Relaxed structures: TaSe2

In a sheet of TaSe2, one Ta atom in 12 was replaced by V or Nb. All runs used one cell of 36 atoms, in which the atoms and the in-plane lattice relaxed.

A sheet of TaSe2, relaxed in r2SCAN (VASP):
36
Lattice="10.5424 -6.0866 0 0 12.1733 0 0 0 16.3483" pbc="T T F"
Se 7.028 -4.058 6.55
Se 1.757 -1.014 6.55
Se 5.271 -1.014 6.55
Se 8.785 -1.014 6.55
Se 0 2.029 6.55
Se 3.514 2.029 6.55
Se 7.028 2.029 6.55
Se 1.757 5.072 6.55
Se 5.271 5.072 6.55
Se 8.785 5.072 6.55
Se 0 8.116 6.55
Se 3.514 8.116 6.55
Ta 5.271 -3.043 8.174
Ta 8.785 -3.043 8.174
Ta 0 0 8.174
Ta 3.514 0 8.174
Ta 7.028 0 8.174
Ta 1.757 3.043 8.174
Ta 5.271 3.043 8.174
Ta 8.785 3.043 8.174
Ta 0 6.087 8.174
Ta 3.514 6.087 8.174
Ta 7.028 6.087 8.174
Ta 1.757 9.13 8.174
Se 8.785 -5.072 9.798
Se 3.514 -2.029 9.798
Se 7.028 -2.029 9.798
Se 1.757 1.014 9.798
Se 5.271 1.014 9.798
Se 8.785 1.014 9.798
Se 0 4.058 9.798
Se 3.514 4.058 9.798
Se 7.028 4.058 9.798
Se 1.757 7.101 9.798
Se 5.271 7.101 9.798
Se 0 10.144 9.798

V substituting for Ta in a sheet of TaSe2, 1 in 12, spin-polarized, relaxed in r2SCAN (VASP):
36
Lattice="10.5662 -6.1004 0 0 12.2008 0 0 0 16.3483" pbc="T T F"
Se 1.738 -1.003 6.547
Se 0 2.006 6.547
Se 8.829 5.097 6.547
Se 7.049 -4.07 6.553
Se 5.27 -1.002 6.575
Se 8.799 -1.035 6.575
Se 3.517 2.031 6.553
Se 7.063 2.037 6.575
Se 1.767 5.066 6.575
Se 5.296 5.098 6.575
Se 0 8.139 6.553
Se 3.503 8.138 6.575
Ta 5.283 -3.05 8.174
Ta 8.845 -3.119 8.174
V 0 0 8.174
Ta 3.442 0 8.174
Ta 7.044 0 8.174
Ta 1.721 2.981 8.174
Ta 5.283 3.05 8.174
Ta 8.845 3.119 8.174
Ta 0 6.1 8.174
Ta 3.522 6.1 8.174
Ta 7.124 6.1 8.174
Ta 1.721 9.22 8.174
Se 8.829 -5.097 9.801
Se 3.517 -2.031 9.795
Se 7.063 -2.037 9.774
Se 1.738 1.003 9.801
Se 5.27 1.002 9.774
Se 8.799 1.035 9.774
Se 0 4.061 9.795
Se 3.503 4.063 9.774
Se 7.049 4.07 9.795
Se 1.767 7.135 9.774
Se 5.296 7.103 9.774
Se 0 10.194 9.801

V substituting for Ta in a sheet of TaSe2, 1 in 12, spin-polarized, relaxed in PBEsol (GPAW):
36
Lattice="10.2849 -5.938 0 0 11.876 0 0 0 16.3483" pbc="T T F"
Se 6.862 -3.962 6.512
Se 1.653 -0.954 6.526
Se 5.127 -0.981 6.53
Se 8.571 -1.008 6.53
Se 0 1.909 6.526
Se 3.423 1.976 6.512
Se 6.872 1.989 6.53
Se 1.714 4.93 6.53
Se 5.158 4.957 6.53
Se 8.632 4.984 6.526
Se 0 7.923 6.512
Se 3.413 7.927 6.53
Ta 5.142 -2.969 8.174
Ta 8.601 -3.022 8.174
V 0 0 8.174
Ta 3.367 0 8.174
Ta 6.857 0 8.174
Ta 1.684 2.916 8.174
Ta 5.142 2.969 8.174
Ta 8.601 3.022 8.174
Ta 0 5.938 8.174
Ta 3.428 5.938 8.174
Ta 6.918 5.938 8.174
Ta 1.684 8.96 8.174
Se 8.632 -4.984 9.822
Se 3.423 -1.976 9.837
Se 6.872 -1.989 9.819
Se 1.653 0.954 9.822
Se 5.127 0.981 9.819
Se 8.571 1.008 9.819
Se 3.413 3.949 9.819
Se 0 3.953 9.837
Se 6.862 3.962 9.837
Se 1.714 6.946 9.819
Se 5.158 6.919 9.819
Se 0 9.967 9.822

Nb substituting for Ta in a sheet of TaSe2, 1 in 12, relaxed in r2SCAN (VASP):
36
Lattice="10.5408 -6.0857 0 0 12.1715 0 0 0 16.3483" pbc="T T F"
Se 1.726 -0.997 6.422
Se 0 1.993 6.422
Se 8.814 5.089 6.422
Se 7.036 -4.063 6.553
Se 8.784 -1.061 6.605
Se 5.23 -0.991 6.605
Se 3.504 2.023 6.553
Se 7.068 2.052 6.605
Se 1.757 5.024 6.605
Se 5.311 5.095 6.605
Se 0 8.125 6.553
Se 3.473 8.138 6.605
Ta 8.898 -3.24 8.174
Ta 5.27 -3.043 8.174
Nb 0 0 8.174
Ta 3.286 0 8.174
Ta 7.027 0 8.174
Ta 1.643 2.846 8.174
Ta 5.27 3.043 8.174
Ta 8.898 3.24 8.174
Ta 0 6.086 8.174
Ta 3.514 6.086 8.174
Ta 7.255 6.086 8.174
Ta 1.643 9.326 8.174
Se 7.068 -2.052 9.743
Se 5.23 0.991 9.743
Se 8.784 1.061 9.743
Se 3.473 4.034 9.743
Se 1.757 7.147 9.743
Se 5.311 7.076 9.743
Se 3.504 -2.023 9.795
Se 0 4.046 9.795
Se 7.036 4.063 9.795
Se 8.814 -5.089 9.926
Se 1.726 0.997 9.926
Se 0 10.178 9.926

Nb substituting for Ta in a sheet of TaSe2, 1 in 12, relaxed in PBEsol (GPAW):
36
Lattice="10.3003 -5.9469 0 0 11.8938 0 0 0 16.3483" pbc="T T F"
Se 1.685 -0.973 6.413
Se 0 1.946 6.413
Se 8.615 4.974 6.413
Se 6.876 -3.97 6.515
Se 3.425 1.977 6.515
Se 0 7.939 6.515
Se 5.113 -0.969 6.564
Se 8.583 -1.035 6.564
Se 6.905 2.003 6.564
Se 1.717 4.912 6.564
Se 5.188 4.978 6.564
Se 3.395 7.95 6.564
Ta 8.671 -3.125 8.174
Ta 5.15 -2.973 8.174
Nb 0 0 8.174
Ta 3.258 0 8.174
Ta 6.867 0 8.174
Ta 1.629 2.822 8.174
Ta 5.15 2.973 8.174
Ta 8.671 3.125 8.174
Ta 0 5.947 8.174
Ta 3.433 5.947 8.174
Ta 7.042 5.947 8.174
Ta 1.629 9.072 8.174
Se 3.425 -1.977 9.834
Se 6.905 -2.003 9.785
Se 5.113 0.969 9.785
Se 8.583 1.035 9.785
Se 3.395 3.943 9.785
Se 0 3.955 9.834
Se 6.876 3.97 9.834
Se 5.188 6.916 9.785
Se 1.717 6.982 9.785
Se 8.615 -4.974 9.935
Se 1.685 0.973 9.935
Se 0 9.948 9.935
